Relaxed structures: PtTa4C4Sn

In PtTa4C4Sn, every Ta atom was replaced by Hf or Pb. Each began in the structure of PtTa4C4Sn, and the atoms and the lattice relaxed within its symmetry.

PtHf4C4Sn (P3m1), relaxed in PBEsol (GPAW):
{"group": "P3m1", "cell": {"a": 3.595, "c": 15.408}, "sites": [["C", "1a", 0, 0, 0.9567], ["C", "1b", "1/3", "2/3", 0.1388], ["C", "1b", "1/3", "2/3", 0.7818], ["C", "1c", "2/3", "1/3", 0.3212], ["Hf", "1a", 0, 0, 0.8193], ["Hf", "1b", "1/3", "2/3", 0.6432], ["Hf", "1b", "1/3", "2/3", 0.9985], ["Hf", "1c", "2/3", "1/3", 0.1804], ["Pt", "1a", 0, 0, 0.5429], ["Sn", "1a", 0, 0, 0.3672]]}

PtPb4C4Sn (P3m1), unstable to distortion according to a learned potential, relaxed in PBEsol (GPAW):
{"group": "P3m1", "cell": {"a": 3.657, "c": 16.507}, "sites": [["C", "1a", 0, 0, 0.9564], ["C", "1b", "1/3", "2/3", 0.1413], ["C", "1b", "1/3", "2/3", 0.7708], ["C", "1c", "2/3", "1/3", 0.3284], ["Pb", "1a", 0, 0, 0.8182], ["Pb", "1b", "1/3", "2/3", 0.0047], ["Pb", "1b", "1/3", "2/3", 0.6322], ["Pb", "1c", "2/3", "1/3", 0.1912], ["Pt", "1a", 0, 0, 0.533], ["Sn", "1a", 0, 0, 0.3736]]}

PtHf4C4Sn (P3m1), held on the lattice of PtTa4C4Sn, relaxed in r2SCAN (VASP):
{"group": "P3m1", "cell": {"a": 3.59, "c": 14.196}, "sites": [["C", "1a", 0, 0, 0.9611], ["C", "1b", "1/3", "2/3", 0.1411], ["C", "1b", "1/3", "2/3", 0.7912], ["C", "1c", "2/3", "1/3", 0.3234], ["Hf", "1a", 0, 0, 0.8164], ["Hf", "1b", "1/3", "2/3", 0.6433], ["Hf", "1b", "1/3", "2/3", 0.9924], ["Hf", "1c", "2/3", "1/3", 0.1752], ["Pt", "1a", 0, 0, 0.5434], ["Sn", "1a", 0, 0, 0.3625]]}

PtHf4C4Sn (P3m1), held on the lattice of PtTa4C4Sn, relaxed in PBEsol (GPAW):
{"group": "P3m1", "cell": {"a": 3.576, "c": 14.053}, "sites": [["C", "1a", 0, 0, 0.9625], ["C", "1b", "1/3", "2/3", 0.1421], ["C", "1b", "1/3", "2/3", 0.7943], ["C", "1c", "2/3", "1/3", 0.3246], ["Hf", "1a", 0, 0, 0.8161], ["Hf", "1b", "1/3", "2/3", 0.6435], ["Hf", "1b", "1/3", "2/3", 0.9914], ["Hf", "1c", "2/3", "1/3", 0.1743], ["Pt", "1a", 0, 0, 0.5414], ["Sn", "1a", 0, 0, 0.36]]}
